Relaxed structures: Cu4Mg2SiGeS8

In Cu4Mg2SiGeS8, a fraction x of the S atoms was replaced by Se. Every composition used one cell of 16 atoms with 8 of these sites, and the atoms and the lattice relaxed.

Cu4Mg2SiGeS8 (Amm2), relaxed in HSE06 (VASP):
{"group": "Amm2", "cell": {"a": 7.669, "b": 7.665, "c": 10.407}, "sites": [["Cu", "8f", 0.2475, 0.2498, 0.7502], ["Ge", "2b", 0.5, 0, 0.9994], ["Mg", "2a", 0, 0, 0.9992], ["Mg", "2b", 0.5, 0, 0.5006], ["S", "4c", 0.2235, 0, 0.6236], ["S", "4c", 0.2677, 0, 0.1272], ["S", "4d", 0, 0.2241, 0.378], ["S", "4e", 0.5, 0.2319, 0.871], ["Si", "2a", 0, 0, 0.5006]]}

Cu4Mg2SiGeSe3S5 (Cm), relaxed in PBEsol (GPAW):
{"group": "Cm", "cell": {"a": 10.474, "b": 7.796, "c": 7.783, "beta": 90.34}, "sites": [["Cu", "4b", 0.253, 0.2629, 0.2469], ["Cu", "4b", 0.2648, 0.2495, 0.7521], ["Ge", "2a", 0.4966, 0.5, 0.4995], ["Mg", "2a", 0.4821, 0.5, 0.9997], ["Mg", "2a", 0.4912, 0, 0.492], ["S", "2a", 0.1247, 0.5, 0.228], ["S", "4b", 0.3653, 0.2691, 0.4974], ["S", "4b", 0.3725, 0.2212, 0.0046], ["Se", "2a", 0.1296, 0.5, 0.7707], ["Se", "2a", 0.1327, 0, 0.7434], ["Se", "2a", 0.1332, 0, 0.2584], ["Si", "2a", 0.4987, 0, 0.0064]]}

Cu4Mg2SiGeSe3S5 (Cm), relaxed in r2SCAN (VASP):
{"group": "Cm", "cell": {"a": 10.568, "b": 7.786, "c": 7.797, "beta": 90.31}, "sites": [["Cu", "4b", 0.2528, 0.2632, 0.2468], ["Cu", "4b", 0.2649, 0.2492, 0.7519], ["Ge", "2a", 0.4959, 0.5, 0.4995], ["Mg", "2a", 0.4846, 0.5, 0.9999], ["Mg", "2a", 0.492, 0, 0.4927], ["S", "2a", 0.1218, 0.5, 0.2272], ["S", "4b", 0.3671, 0.2693, 0.4972], ["S", "4b", 0.3745, 0.2215, 0.0044], ["Se", "2a", 0.1272, 0.5, 0.7717], ["Se", "2a", 0.1306, 0, 0.7418], ["Se", "2a", 0.1312, 0, 0.2598], ["Si", "2a", 0.498, 0, 0.0066]]}

Cu4Mg2SiGeSe4S4 (Amm2), relaxed in PBEsol (GPAW):
{"group": "Amm2", "cell": {"a": 7.843, "b": 7.835, "c": 10.562}, "sites": [["Cu", "8f", 0.2469, 0.2498, 0.7383], ["Ge", "2b", 0.5, 0, 0.0024], ["Mg", "2a", 0, 0, 0.0165], ["Mg", "2b", 0.5, 0, 0.5163], ["S", "4c", 0.2211, 0, 0.6295], ["S", "4c", 0.2702, 0, 0.1338], ["Se", "4d", 0, 0.2334, 0.3739], ["Se", "4e", 0.5, 0.2408, 0.8659], ["Si", "2a", 0, 0, 0.5053]]}

Cu4Mg2SiGeSe4S4 (Amm2), relaxed in r2SCAN (VASP):
{"group": "Amm2", "cell": {"a": 7.832, "b": 7.853, "c": 10.655}, "sites": [["Cu", "8f", 0.2467, 0.2499, 0.2383], ["Ge", "2b", 0.5, 0, 0.0034], ["Mg", "2a", 0, 0, 0.0146], ["Mg", "2b", 0.5, 0, 0.5141], ["S", "4c", 0.2212, 0, 0.6276], ["S", "4c", 0.2699, 0, 0.132], ["Se", "4d", 0, 0.2322, 0.3764], ["Se", "4e", 0.5, 0.2394, 0.8683], ["Si", "2a", 0, 0, 0.506]]}

Cu4Mg2SiGeSe7S (Pm), relaxed in PBEsol (GPAW):
{"group": "Pm", "cell": {"a": 6.695, "b": 8.005, "c": 6.725, "beta": 106.82}, "sites": [["Cu", "2c", 0.0118, 0.2345, 0.494], ["Cu", "2c", 0.4968, 0.2478, 0.0026], ["Ge", "1b", 0.995, 0.5, 0.9954], ["Mg", "1a", 0.0007, 0, 0.0191], ["Mg", "1b", 0.4975, 0.5, 0.495], ["S", "1a", 0.1546, 0, 0.4025], ["Se", "1a", 0.5974, 0, 0.858], ["Se", "1b", 0.0948, 0.5, 0.3686], ["Se", "1b", 0.6221, 0.5, 0.8961], ["Se", "2c", 0.1292, 0.2593, 0.8649], ["Se", "2c", 0.6335, 0.2266, 0.3717], ["Si", "1a", 0.4954, 0, 0.4991]]}

Cu4Mg2SiGeSe7S (Pm), relaxed in r2SCAN (VASP):
{"group": "Pm", "cell": {"a": 6.736, "b": 8.013, "c": 6.764, "beta": 107.31}, "sites": [["Cu", "2c", 0.0121, 0.2342, 0.4952], ["Cu", "2c", 0.4964, 0.2483, 0.0013], ["Ge", "1b", 0.9955, 0.5, 0.9967], ["Mg", "1a", 0.0003, 0, 0.0176], ["Mg", "1b", 0.4985, 0.5, 0.4952], ["S", "1a", 0.1567, 0, 0.4003], ["Se", "1a", 0.5986, 0, 0.8551], ["Se", "1b", 0.0976, 0.5, 0.3674], ["Se", "1b", 0.625, 0.5, 0.8944], ["Se", "2c", 0.1273, 0.2598, 0.8676], ["Se", "2c", 0.6307, 0.226, 0.3733], ["Si", "1a", 0.4947, 0, 0.4985]]}

Cu4Mg2SiGeSe8 (Amm2), relaxed in PBEsol (GPAW):
{"group": "Amm2", "cell": {"a": 8.055, "b": 8.053, "c": 10.869}, "sites": [["Cu", "8f", 0.2477, 0.2499, 0.75], ["Ge", "2b", 0.5, 0, 0.9996], ["Mg", "2a", 0, 0, 0.9999], ["Mg", "2b", 0.5, 0, 0.4998], ["Se", "4c", 0.2282, 0, 0.6301], ["Se", "4c", 0.2634, 0, 0.1342], ["Se", "4d", 0, 0.2288, 0.3714], ["Se", "4e", 0.5, 0.2357, 0.8643], ["Si", "2a", 0, 0, 0.5006]]}

Cu4Mg2SiGeSe8 (Amm2), relaxed in r2SCAN (VASP):
{"group": "Amm2", "cell": {"a": 8.059, "b": 8.056, "c": 10.971}, "sites": [["Cu", "8f", 0.2485, 0.2496, 0.2501], ["Ge", "2b", 0.5, 0, 0.9997], ["Mg", "2a", 0, 0, 0.9996], ["Mg", "2b", 0.5, 0, 0.4999], ["Se", "4c", 0.2278, 0, 0.6279], ["Se", "4c", 0.2635, 0, 0.132], ["Se", "4d", 0, 0.2283, 0.3734], ["Se", "4e", 0.5, 0.2354, 0.8666], ["Si", "2a", 0, 0, 0.5005]]}
